Relaxed structures: Mg3ZnO4

Hydrostatic pressure was applied to Mg3ZnO4. The atoms and the lattice relaxed at each pressure.

Mg3ZnO4 (Cmmm), relaxed in MS-B86bl (VASP):
{"group": "Cmmm", "cell": {"a": 6.026, "b": 8.531, "c": 3.018}, "sites": [["Mg", "2a", 0, 0, 0], ["Mg", "4f", 0.25, 0.25, 0.5], ["O", "4h", 0.2443, 0, 0.5], ["O", "4i", 0, 0.2471, 0], ["Zn", "2b", 0, 0.5, 0]]}

Mg3ZnO4 (Cmmm), at 2 GPa, relaxed in r2SCAN (VASP):
{"group": "Cmmm", "cell": {"a": 5.937, "b": 8.399, "c": 2.973}, "sites": [["Mg", "2a", 0, 0, 0], ["Mg", "4f", 0.25, 0.25, 0.5], ["O", "4h", 0.2444, 0, 0.5], ["O", "4i", 0, 0.247, 0], ["Zn", "2b", 0, 0.5, 0]]}

Mg3ZnO4 (Cmmm), at 2 GPa, relaxed in PBEsol (VASP):
{"group": "Cmmm", "cell": {"a": 5.947, "b": 8.418, "c": 2.98}, "sites": [["Mg", "2a", 0, 0, 0], ["Mg", "4f", 0.25, 0.25, 0.5], ["O", "4h", 0.2448, 0, 0.5], ["O", "4i", 0, 0.2471, 0], ["Zn", "2b", 0, 0.5, 0]]}

Mg3ZnO4 (Cmmm), at 2 GPa, relaxed in MS-B86bl (VASP):
{"group": "Cmmm", "cell": {"a": 6.0, "b": 8.495, "c": 3.006}, "sites": [["Mg", "2a", 0, 0, 0], ["Mg", "4f", 0.25, 0.25, 0.5], ["O", "4h", 0.2443, 0, 0.5], ["O", "4i", 0, 0.247, 0], ["Zn", "2b", 0, 0.5, 0]]}

Mg3ZnO4 (Cmmm), at 2 GPa, relaxed in AM05 (SIESTA):
{"group": "Cmmm", "cell": {"a": 5.974, "b": 8.46, "c": 2.994}, "sites": [["Mg", "2a", 0, 0, 0], ["Mg", "4f", 0.25, 0.25, 0.5], ["O", "4h", 0.2462, 0, 0.5], ["O", "4i", 0, 0.2477, 0], ["Zn", "2b", 0, 0.5, 0]]}

Mg3ZnO4 (Cmmm), at 4 GPa, relaxed in r2SCAN (VASP):
{"group": "Cmmm", "cell": {"a": 5.916, "b": 8.37, "c": 2.963}, "sites": [["Mg", "2a", 0, 0, 0], ["Mg", "4f", 0.25, 0.25, 0.5], ["O", "4h", 0.2443, 0, 0.5], ["O", "4i", 0, 0.2469, 0], ["Zn", "2b", 0, 0.5, 0]]}

Mg3ZnO4 (Cmmm), at 4 GPa, relaxed in PBEsol (VASP):
{"group": "Cmmm", "cell": {"a": 5.925, "b": 8.387, "c": 2.969}, "sites": [["Mg", "2a", 0, 0, 0], ["Mg", "4f", 0.25, 0.25, 0.5], ["O", "4h", 0.2447, 0, 0.5], ["O", "4i", 0, 0.247, 0], ["Zn", "2b", 0, 0.5, 0]]}

Mg3ZnO4 (Cmmm), at 4 GPa, relaxed in MS-B86bl (VASP):
{"group": "Cmmm", "cell": {"a": 5.976, "b": 8.461, "c": 2.996}, "sites": [["Mg", "2a", 0, 0, 0], ["Mg", "4f", 0.25, 0.25, 0.5], ["O", "4h", 0.2442, 0, 0.5], ["O", "4i", 0, 0.247, 0], ["Zn", "2b", 0, 0.5, 0]]}

Mg3ZnO4 (Cmmm), at 4 GPa, relaxed in AM05 (SIESTA):
{"group": "Cmmm", "cell": {"a": 5.953, "b": 8.426, "c": 2.983}, "sites": [["Mg", "2a", 0, 0, 0], ["Mg", "4f", 0.25, 0.25, 0.5], ["O", "4h", 0.2461, 0, 0.5], ["O", "4i", 0, 0.2477, 0], ["Zn", "2b", 0, 0.5, 0]]}

Mg3ZnO4 (Cmmm), at 6 GPa, relaxed in r2SCAN (VASP):
{"group": "Cmmm", "cell": {"a": 5.896, "b": 8.342, "c": 2.953}, "sites": [["Mg", "2a", 0, 0, 0], ["Mg", "4f", 0.25, 0.25, 0.5], ["O", "4h", 0.2442, 0, 0.5], ["O", "4i", 0, 0.2469, 0], ["Zn", "2b", 0, 0.5, 0]]}

Mg3ZnO4 (Cmmm), at 6 GPa, relaxed in PBEsol (VASP):
{"group": "Cmmm", "cell": {"a": 5.904, "b": 8.357, "c": 2.959}, "sites": [["Mg", "2a", 0, 0, 0], ["Mg", "4f", 0.25, 0.25, 0.5], ["O", "4h", 0.2446, 0, 0.5], ["O", "4i", 0, 0.247, 0], ["Zn", "2b", 0, 0.5, 0]]}

Mg3ZnO4 (Cmmm), at 6 GPa, relaxed in MS-B86bl (VASP):
{"group": "Cmmm", "cell": {"a": 5.954, "b": 8.429, "c": 2.985}, "sites": [["Mg", "2a", 0, 0, 0], ["Mg", "4f", 0.25, 0.25, 0.5], ["O", "4h", 0.2441, 0, 0.5], ["O", "4i", 0, 0.2469, 0], ["Zn", "2b", 0, 0.5, 0]]}

Mg3ZnO4 (Cmmm), at 6 GPa, relaxed in AM05 (SIESTA):
{"group": "Cmmm", "cell": {"a": 5.931, "b": 8.396, "c": 2.972}, "sites": [["Mg", "2a", 0, 0, 0], ["Mg", "4f", 0.25, 0.25, 0.5], ["O", "4h", 0.2459, 0, 0.5], ["O", "4i", 0, 0.2476, 0], ["Zn", "2b", 0, 0.5, 0]]}

Mg3ZnO4 (Cmmm), at 8 GPa, relaxed in r2SCAN (VASP):
{"group": "Cmmm", "cell": {"a": 5.877, "b": 8.315, "c": 2.943}, "sites": [["Mg", "2a", 0, 0, 0], ["Mg", "4f", 0.25, 0.25, 0.5], ["O", "4h", 0.2441, 0, 0.5], ["O", "4i", 0, 0.2469, 0], ["Zn", "2b", 0, 0.5, 0]]}

Mg3ZnO4 (Cmmm), at 8 GPa, relaxed in PBEsol (VASP):
{"group": "Cmmm", "cell": {"a": 5.884, "b": 8.329, "c": 2.949}, "sites": [["Mg", "2a", 0, 0, 0], ["Mg", "4f", 0.25, 0.25, 0.5], ["O", "4h", 0.2445, 0, 0.5], ["O", "4i", 0, 0.247, 0], ["Zn", "2b", 0, 0.5, 0]]}

Mg3ZnO4 (Cmmm), at 8 GPa, relaxed in MS-B86bl (VASP):
{"group": "Cmmm", "cell": {"a": 5.934, "b": 8.399, "c": 2.975}, "sites": [["Mg", "2a", 0, 0, 0], ["Mg", "4f", 0.25, 0.25, 0.5], ["O", "4h", 0.2441, 0, 0.5], ["O", "4i", 0, 0.2468, 0], ["Zn", "2b", 0, 0.5, 0]]}

Mg3ZnO4 (Cmmm), at 8 GPa, relaxed in AM05 (SIESTA):
{"group": "Cmmm", "cell": {"a": 5.91, "b": 8.367, "c": 2.962}, "sites": [["Mg", "2a", 0, 0, 0], ["Mg", "4f", 0.25, 0.25, 0.5], ["O", "4h", 0.2457, 0, 0.5], ["O", "4i", 0, 0.2475, 0], ["Zn", "2b", 0, 0.5, 0]]}
